Relaxed structures: WTi3O8

Biaxial strain was applied to WTi3O8 in the (010) plane. Positive strain is tensile. Indices refer to the conventional cell of the ordered crystal (C2/m). On the tetragonal axes of the simpler crystal in which Ti and W aren't told apart, (010) is of the type {001}. The atoms and the rest of the lattice relaxed, so that the only stress is the imposed one.

WTi3O8 (C2/m), +0.75% biaxial strain in the (010) plane, spin-polarized, relaxed in PBE (VASP):
{"group": "C2/m", "cell": {"a": 9.511, "b": 5.892, "c": 4.743, "beta": 91.04}, "sites": [["O", "4i", 0.1501, 0, 0.2963], ["O", "4i", 0.1521, 0.5, 0.3048], ["O", "8j", 0.0987, 0.2451, 0.8005], ["Ti", "2b", 0, 0.5, 0], ["Ti", "4f", 0.25, 0.25, 0.5], ["W", "2a", 0, 0, 0]]}

WTi3O8 (C2/m), +0.75% biaxial strain in the (010) plane, spin-polarized, relaxed in LDA (SIESTA) (doubtful):
{"group": "C2/m", "cell": {"a": 9.33, "b": 5.79, "c": 4.641, "beta": 90.9}, "sites": [["O", "4i", 0.1504, 0, 0.2963], ["O", "4i", 0.152, 0.5, 0.3017], ["O", "8j", 0.0991, 0.2458, 0.7977], ["Ti", "2b", 0, 0.5, 0], ["Ti", "4f", 0.25, 0.25, 0.5], ["W", "2a", 0, 0, 0]]}

WTi3O8 (C2/m), +1.5% biaxial strain in the (010) plane, spin-polarized, relaxed in PBE (VASP):
{"group": "C2/m", "cell": {"a": 9.582, "b": 5.863, "c": 4.778, "beta": 91.04}, "sites": [["O", "4i", 0.1496, 0, 0.2958], ["O", "4i", 0.1522, 0.5, 0.3053], ["O", "8j", 0.0986, 0.2452, 0.801], ["Ti", "2b", 0, 0.5, 0], ["Ti", "4f", 0.25, 0.25, 0.5], ["W", "2a", 0, 0, 0]]}

WTi3O8 (C2/m), +1.5% biaxial strain in the (010) plane, spin-polarized, relaxed in LDA (SIESTA) (doubtful):
{"group": "C2/m", "cell": {"a": 9.399, "b": 5.757, "c": 4.675, "beta": 90.9}, "sites": [["O", "4i", 0.1498, 0, 0.2958], ["O", "4i", 0.152, 0.5, 0.302], ["O", "8j", 0.0992, 0.2459, 0.7978], ["Ti", "2b", 0, 0.5, 0], ["Ti", "4f", 0.25, 0.25, 0.5], ["W", "2a", 0, 0, 0]]}

WTi3O8 (C2/m), +2.25% biaxial strain in the (010) plane, spin-polarized, relaxed in PBE (VASP):
{"group": "C2/m", "cell": {"a": 9.652, "b": 5.837, "c": 4.814, "beta": 91.04}, "sites": [["O", "4i", 0.1492, 0, 0.2954], ["O", "4i", 0.1525, 0.5, 0.3059], ["O", "8j", 0.0985, 0.2453, 0.8014], ["Ti", "2b", 0, 0.5, 0], ["Ti", "4f", 0.25, 0.25, 0.5], ["W", "2a", 0, 0, 0]]}

WTi3O8 (C2/m), +2.25% biaxial strain in the (010) plane, spin-polarized, relaxed in LDA (SIESTA) (doubtful):
{"group": "C2/m", "cell": {"a": 9.469, "b": 5.726, "c": 4.71, "beta": 90.9}, "sites": [["O", "4i", 0.1493, 0, 0.2953], ["O", "4i", 0.152, 0.5, 0.3024], ["O", "8j", 0.0994, 0.2459, 0.798], ["Ti", "2b", 0, 0.5, 0], ["Ti", "4f", 0.25, 0.25, 0.5], ["W", "2a", 0, 0, 0]]}

WTi3O8 (C2/m), +2.25% biaxial strain in the (010) plane, other dimensions held, spin-polarized, relaxed in PBE (VASP):
{"group": "C2/m", "cell": {"a": 9.652, "b": 5.923, "c": 4.814, "beta": 91.04}, "sites": [["O", "4i", 0.1497, 0, 0.2962], ["O", "4i", 0.153, 0.5, 0.3074], ["O", "8j", 0.0977, 0.2447, 0.8032], ["Ti", "2b", 0, 0.5, 0], ["Ti", "4f", 0.25, 0.25, 0.5], ["W", "2a", 0, 0, 0]]}

WTi3O8 (C2/m), +2.25% biaxial strain in the (010) plane, other dimensions held, spin-polarized, relaxed in LDA (SIESTA) (doubtful):
{"group": "C2/m", "cell": {"a": 9.469, "b": 5.825, "c": 4.71, "beta": 90.9}, "sites": [["O", "4i", 0.1499, 0, 0.2965], ["O", "4i", 0.1524, 0.5, 0.3042], ["O", "8j", 0.0985, 0.2451, 0.8002], ["Ti", "2b", 0, 0.5, 0], ["Ti", "4f", 0.25, 0.25, 0.5], ["W", "2a", 0, 0, 0]]}
